Relaxed structures: RbLaTiO4

Biaxial strain was applied to RbLaTiO4 in the (100) plane. Positive strain is tensile. Indices refer to the conventional cell of the ordered crystal (I4mm). The atoms and the rest of the lattice relaxed, so that the only stress is the imposed one.

RbLaTiO4 (I4mm), -0.8% biaxial strain in the (100) plane, relaxed in PBEsol (VASP):
{"group": "Imm2", "cell": {"a": 3.651, "b": 3.695, "c": 16.625}, "sites": [["La", "2a", 0, 0, 0.6173], ["O", "2a", 0, 0, 0.1548], ["O", "2a", 0, 0, 0.8798], ["O", "2b", 0, 0.5, 0.0186], ["O", "2b", 0, 0.5, 0.52], ["Rb", "2a", 0, 0, 0.3253], ["Ti", "2a", 0, 0, 0.984]]}

RbLaTiO4 (I4mm), -1.6% biaxial strain in the (100) plane, relaxed in PBEsol (VASP):
{"group": "Imm2", "cell": {"a": 3.621, "b": 3.71, "c": 16.491}, "sites": [["La", "2a", 0, 0, 0.6181], ["O", "2a", 0, 0, 0.1554], ["O", "2a", 0, 0, 0.8787], ["O", "2b", 0, 0.5, 0.0179], ["O", "2b", 0, 0.5, 0.5208], ["Rb", "2a", 0, 0, 0.3254], ["Ti", "2a", 0, 0, 0.9837]]}

RbLaTiO4 (I4mm), -2.4% biaxial strain in the (100) plane, relaxed in PBEsol (VASP):
{"group": "Imm2", "cell": {"a": 3.592, "b": 3.727, "c": 16.357}, "sites": [["La", "2a", 0, 0, 0.619], ["O", "2a", 0, 0, 0.156], ["O", "2a", 0, 0, 0.8775], ["O", "2b", 0, 0.5, 0.017], ["O", "2b", 0, 0.5, 0.5216], ["Rb", "2a", 0, 0, 0.3256], ["Ti", "2a", 0, 0, 0.9834]]}

RbLaTiO4 (I4mm), -2.4% biaxial strain in the (100) plane, other dimensions held, relaxed in PBEsol (VASP):
{"group": "Imm2", "cell": {"a": 3.592, "b": 3.68, "c": 16.357}, "sites": [["La", "2a", 0, 0, 0.6197], ["O", "2a", 0, 0, 0.1567], ["O", "2a", 0, 0, 0.8769], ["O", "2b", 0, 0.5, 0.018], ["O", "2b", 0, 0.5, 0.5211], ["Rb", "2a", 0, 0, 0.3248], ["Ti", "2a", 0, 0, 0.9828]]}
